Relaxed structures: TaW5

Films of TaW5 with (110) faces were cut to different thicknesses. Each has the bulk's composition, and bare surfaces. Indices refer to the conventional cell of the ordered crystal (C2/m). On the cubic axes of the simpler crystal in which Ta and W aren't told apart, (110) is of the type {310}. The in-plane lattice was held at the bulk's, and all atoms relaxed.

The (110) surface of TaW5 (C2/m), 6.0 Å film, relaxed in r2SCAN:
12
Lattice="6.3742 -0.0009 0 -1.5969 5.042 0 0 0 18.0053" pbc="T T F"
W 3.133 3.996 6.697
W 0.05 4.076 6.707
Ta 0.001 0.999 7.408
W 3.197 0.942 7.513
W 1.603 3.015 8.487
W 4.774 3.019 8.456
W 1.599 0 9.549
W 4.771 0.003 9.518
W 3.177 2.077 10.492
Ta -0.001 2.02 10.597
W 4.727 3.985 11.298
W 1.644 4.065 11.308

The (110) surface of TaW5 (C2/m), 6.0 Å film, relaxed in PBEsol:
12
Lattice="6.3426 0 0 -1.5882 5.0162 0 0 0 18.0053" pbc="T T F"
W 0.044 4.039 6.722
W 3.126 3.962 6.713
Ta 0 0.994 7.409
W 3.181 0.944 7.51
W 1.592 2.995 8.499
W 4.752 2.995 8.472
W 1.59 0.009 9.533
W 4.75 0.009 9.506
W 3.162 2.061 10.495
Ta 0 2.01 10.596
W 4.711 3.982 11.283
W 1.629 4.059 11.292

The (110) surface of TaW5 (C2/m), 9.0 Å film, relaxed in r2SCAN:
18
Lattice="6.3742 -0.0009 0 -1.5969 5.042 0 0 0 21.0126" pbc="T T F"
W 3.121 4.019 6.683
W 0.063 4.107 6.696
Ta -0.015 1.002 7.416
W 3.193 0.948 7.526
W 1.606 3.024 8.489
W 4.764 3.031 8.465
W 0.006 5.032 9.524
W 3.175 5.03 9.517
Ta 0 2.013 10.506
W 3.187 2.013 10.506
W 1.602 4.037 11.496
W 4.771 4.035 11.488
W 1.61 0.994 12.548
W 4.767 1.001 12.524
W 3.181 3.078 13.486
Ta 0.014 3.025 13.597
W 3.253 0.006 14.329
W 4.714 4.96 14.317

The (110) surface of TaW5 (C2/m), 9.0 Å film, relaxed in PBEsol:
18
Lattice="6.3426 0 0 -1.5882 5.0162 0 0 0 21.0126" pbc="T T F"
W 3.113 4.003 6.706
W 0.056 4.075 6.718
Ta -0.013 1 7.432
W 3.177 0.952 7.533
W 1.598 3.006 8.503
W 4.741 3.012 8.48
W 0.006 5.007 9.525
W 3.161 5.005 9.518
Ta 0 2.003 10.506
W 3.171 2.003 10.506
W 1.593 4.017 11.494
W 4.749 4.015 11.487
W 1.601 0.994 12.532
W 4.745 1 12.509
W 3.166 3.054 13.48
Ta 0.013 3.006 13.581
W 3.23 0.003 14.307
W 4.699 4.947 14.294

The (110) surface of TaW5 (C2/m), 12.0 Å film, relaxed in r2SCAN:
24
Lattice="6.3742 -0.0009 0 -1.5969 5.042 0 0 0 24.0199" pbc="T T F"
W 3.122 4.041 6.672
W 0.064 4.11 6.679
Ta -0.012 1.009 7.402
W 3.195 0.955 7.51
W 1.609 3.036 8.476
W 4.765 3.043 8.453
W 1.606 0.001 9.517
W 3.174 5.038 9.514
Ta -0.003 2.021 10.499
W 3.19 2.023 10.51
W 1.607 4.044 11.496
W 4.765 4.043 11.493
W 1.608 0.989 12.527
W 4.767 0.988 12.524
Ta 0.003 3.012 13.52
W 3.183 3.008 13.51
W 1.603 5.036 14.506
W 4.768 5.031 14.503
W 4.764 1.996 15.544
W 1.609 1.989 15.567
W 3.178 4.077 16.51
Ta 0.011 4.024 16.618
W -0.065 0.923 17.341
W 3.252 0.991 17.348

The (110) surface of TaW5 (C2/m), 12.0 Å film, relaxed in PBEsol:
24
Lattice="6.3426 0 0 -1.5882 5.0162 0 0 0 24.0199" pbc="T T F"
W 3.116 4.021 6.702
W 0.056 4.08 6.708
Ta -0.01 1.007 7.426
W 3.177 0.96 7.524
W 1.601 3.017 8.498
W 4.742 3.023 8.476
W 1.597 0.003 9.526
W 3.161 5.014 9.524
Ta -0.003 2.011 10.507
W 3.175 2.014 10.518
W 1.598 4.024 11.501
W 4.744 4.022 11.498
W 1.599 0.985 12.522
W 4.745 0.983 12.519
Ta 0.003 2.996 13.513
W 3.168 2.993 13.502
W 1.594 5.01 14.496
W 4.746 5.005 14.494
W 1.6 1.984 15.543
W 4.742 1.99 15.522
W 3.165 4.048 16.496
Ta 0.01 4 16.594
W -0.056 0.928 17.312
W 3.227 0.986 17.318
